Relaxed structures: CdZnO2

Hydrostatic pressure was applied to CdZnO2. The atoms and the lattice relaxed at each pressure.

CdZnO2 (R3m), at 2 GPa, relaxed in PBEsol (VASP):
{"group": "R3m", "cell": {"a": 3.343, "c": 16.974}, "sites": [["Cd", "3a", 0, 0, 0.5038], ["O", "3a", 0, 0, 0.1138], ["O", "3a", 0, 0, 0.6321], ["Zn", "3a", 0, 0, 0.0003]]}

CdZnO2 (R3m), at 4 GPa, relaxed in PBEsol (VASP):
{"group": "R3m", "cell": {"a": 3.321, "c": 16.933}, "sites": [["Cd", "3a", 0, 0, 0.4959], ["O", "3a", 0, 0, 0.3679], ["O", "3a", 0, 0, 0.8864], ["Zn", "3a", 0, 0, 0.9998]]}

CdZnO2 (R3m), at 6 GPa, relaxed in PBEsol (VASP):
{"group": "R3m", "cell": {"a": 3.3, "c": 16.898}, "sites": [["Cd", "3a", 0, 0, 0.5045], ["O", "3a", 0, 0, 0.1133], ["O", "3a", 0, 0, 0.632], ["Zn", "3a", 0, 0, 0.0002]]}

CdZnO2 (R3m), at 8 GPa, relaxed in PBEsol (VASP):
{"group": "R3m", "cell": {"a": 3.279, "c": 16.873}, "sites": [["Cd", "3a", 0, 0, 0.5048], ["O", "3a", 0, 0, 0.113], ["O", "3a", 0, 0, 0.6319], ["Zn", "3a", 0, 0, 0.0003]]}
